Relaxed structures: Mg3Y2Au4

Films of Mg3Y2Au4 were cut with (0001), (10-10) or (11-20) faces. Each has the bulk's composition, and bare surfaces. Indices refer to the conventional cell of the ordered crystal (P-3m1). The in-plane lattice was held at the bulk's, and all atoms relaxed.

The (0001) surface of Mg3Y2Au4 (P-3m1), 9.5 Å film, relaxed in r2SCAN:
9
Lattice="4.6928 0 0 -2.3464 4.0641 0 0 0 20.9787" pbc="T T F"
Mg 0 2.709 6.275
Au 0 0 6.943
Y 2.346 1.355 8.308
Au 0 2.709 9.733
Mg 0 0 10.489
Au 2.346 1.355 11.246
Y 0 2.709 12.67
Au 0 0 14.036
Mg 2.346 1.355 14.703

The (0001) surface of Mg3Y2Au4 (P-3m1), 9.5 Å film, relaxed in PBEsol:
9
Lattice="4.7262 0 0 -2.3631 4.093 0 0 0 20.9787" pbc="T T F"
Mg 0 2.729 6.571
Au 0 0 7.326
Y 2.363 1.364 8.426
Au 0 2.729 9.641
Mg 0 0 10.489
Au 2.363 1.364 11.337
Y 0 2.729 12.553
Au 0 0 13.653
Mg 2.363 1.364 14.408

The (10-10) surface of Mg3Y2Au4 (P-3m1), 8.2 Å film, relaxed in r2SCAN:
18
Lattice="4.6928 0 0 0 9.9335 0 0 0 19.8216" pbc="T T F"
Mg 0 5.743 6.822
Y 0 2.342 6.935
Au 0 8.586 6.893
Au 2.346 4.032 7.765
Au 2.346 6.908 7.812
Mg 2.346 9.662 7.75
Au 0 0.728 9.211
Mg 0 4.23 9.484
Y 0 7.744 9.653
Y 2.346 2.19 10.169
Mg 2.346 5.704 10.338
Au 2.346 9.205 10.611
Au 0 3.026 12.01
Mg 0 0.272 12.071
Au 0 5.902 12.056
Au 2.346 1.348 12.929
Y 2.346 7.591 12.886
Mg 2.346 4.19 12.999

The (10-10) surface of Mg3Y2Au4 (P-3m1), 8.2 Å film, relaxed in PBEsol:
18
Lattice="4.7262 0 0 0 9.4951 0 0 0 19.8216" pbc="T T F"
Mg 0 5.538 6.618
Y 0 1.94 6.733
Au 0 8.288 6.865
Au 2.363 3.563 7.439
Mg 2.363 9.086 7.801
Au 2.363 6.251 8.11
Mg 0 4.052 9.1
Au 0 0.725 9.232
Y 0 7.344 9.661
Y 2.363 2.151 10.16
Au 2.363 8.77 10.59
Mg 2.363 5.443 10.722
Au 0 3.244 11.712
Mg 0 0.41 12.02
Au 0 5.932 12.383
Au 2.363 1.207 12.956
Y 2.363 7.555 13.089
Mg 2.363 3.957 13.204

The (11-20) surface of Mg3Y2Au4 (P-3m1), 9.5 Å film, relaxed in r2SCAN:
36
Lattice="9.9335 0 0 0 8.1282 0 0 0 20.0893" pbc="T T F"
Mg 4.141 1.538 6.403
Mg 5.793 6.59 6.403
Mg 0 4.064 6.532
Au 0.927 1.421 6.611
Au 9.007 6.707 6.611
Y 7.817 1.304 6.677
Au 6.337 3.819 6.661
Au 3.597 4.31 6.661
Y 2.117 6.824 6.677
Au 3.568 0.176 8.811
Au 6.366 7.952 8.811
Mg 0 0 8.851
Mg 5.694 2.582 8.897
Au 9.151 2.678 8.901
Y 2.182 2.813 8.882
Y 7.752 5.315 8.882
Au 0.783 5.45 8.901
Mg 4.24 5.546 8.897
Y 7.752 1.251 11.207
Au 0.783 1.386 11.188
Mg 4.24 1.482 11.192
Mg 0 4.064 11.238
Mg 5.694 6.646 11.192
Au 9.151 6.742 11.188
Y 2.182 6.877 11.207
Au 6.366 3.888 11.278
Au 3.568 4.241 11.278
Au 3.597 0.246 13.428
Y 2.117 2.76 13.412
Y 7.817 5.368 13.412
Au 6.337 7.883 13.428
Au 9.007 2.643 13.479
Au 0.927 5.485 13.479
Mg 0 0 13.558
Mg 5.793 2.526 13.686
Mg 4.141 5.602 13.686

The (11-20) surface of Mg3Y2Au4 (P-3m1), 9.5 Å film, relaxed in PBEsol:
36
Lattice="9.4951 0 0 0 8.186 0 0 0 20.0893" pbc="T T F"
Mg 3.941 1.626 6.34
Mg 5.554 6.56 6.34
Mg 0 4.093 6.53
Y 7.497 1.271 6.571
Au 0.986 1.468 6.636
Au 6.104 3.805 6.622
Au 3.391 4.381 6.622
Au 8.509 6.718 6.636
Y 1.998 6.915 6.571
Au 3.366 0.225 8.755
Au 6.129 7.961 8.755
Mg 0 0 8.864
Mg 5.514 2.552 8.885
Au 8.657 2.653 8.872
Y 2.091 2.878 8.901
Y 7.404 5.308 8.901
Au 0.838 5.533 8.872
Mg 3.982 5.634 8.885
Y 7.404 1.215 11.188
Au 0.838 1.44 11.217
Mg 3.982 1.541 11.204
Mg 0 4.093 11.225
Mg 5.514 6.645 11.204
Au 8.657 6.746 11.217
Y 2.091 6.971 11.188
Au 6.129 3.868 11.334
Au 3.366 4.318 11.334
Au 3.391 0.288 13.467
Au 8.509 2.625 13.453
Y 1.998 2.822 13.518
Y 7.497 5.364 13.518
Au 0.986 5.561 13.453
Au 6.104 7.898 13.467
Mg 0 0 13.559
Mg 5.554 2.467 13.75
Mg 3.941 5.719 13.75
